Relaxed structures: ZnNi2O4

In ZnNi2O4, one Zn atom in 4 was replaced by Li, Ga or In. All runs used one cell of 28 atoms, in which the atoms and the lattice relaxed.

ZnNi2O4 (I41/a), spin-polarized, relaxed in PBEsol (VASP):
{"group": "I4_1/a", "origin": 2, "cell": {"a": 5.784, "c": 8.116}, "sites": [["Ni", "8d", 0, 0, 0.5], ["O", "16f", 0.0034, 0.4726, 0.7368], ["Zn", "4a", 0, 0.25, 0.125]]}

Li substituting for Zn in ZnNi2O4 (I41/a), 1 in 4, spin-polarized, relaxed in PBEsol (VASP):
{"group": "P-4", "cell": {"a": 5.774, "c": 8.06}, "sites": [["Li", "1c", 0.5, 0.5, 0], ["Ni", "4h", 0.0005, 0.7469, 0.8742], ["Ni", "4h", 0.2497, 0.4998, 0.6258], ["O", "4h", 0.0088, 0.2214, 0.1114], ["O", "4h", 0.0096, 0.7234, 0.6371], ["O", "4h", 0.2207, 0.4906, 0.8594], ["O", "4h", 0.2765, 0.5091, 0.389], ["Zn", "1b", 0, 0, 0.5], ["Zn", "2g", 0, 0.5, 0.2484]]}

Ga substituting for Zn in ZnNi2O4 (I41/a), 1 in 4, spin-polarized, relaxed in PBEsol (VASP):
{"group": "P-4", "cell": {"a": 5.757, "c": 8.205}, "sites": [["Ga", "1c", 0.5, 0.5, 0], ["Ni", "4h", 0, 0.7507, 0.8769], ["Ni", "4h", 0.2508, 0.5, 0.6259], ["O", "4h", 0.0002, 0.2772, 0.6424], ["O", "4h", 0.0003, 0.7754, 0.1111], ["O", "4h", 0.2323, 0.5003, 0.8692], ["O", "4h", 0.2768, 0.4998, 0.388], ["Zn", "1b", 0, 0, 0.5], ["Zn", "2g", 0, 0.5, 0.2512]]}

In substituting for Zn in ZnNi2O4 (I41/a), 1 in 4, spin-polarized, relaxed in PBEsol (VASP):
{"group": "P-4m2", "cell": {"a": 5.809, "c": 8.28}, "sites": [["In", "1b", 0.5, 0.5, 0], ["Ni", "4j", 0, 0.2452, 0.872], ["Ni", "4k", 0.248, 0.5, 0.6208], ["O", "4j", 0, 0.2261, 0.1106], ["O", "4j", 0, 0.277, 0.6348], ["O", "4k", 0.2154, 0.5, 0.8532], ["O", "4k", 0.2788, 0.5, 0.3881], ["Zn", "1d", 0, 0, 0.5], ["Zn", "2g", 0, 0.5, 0.2527]]}
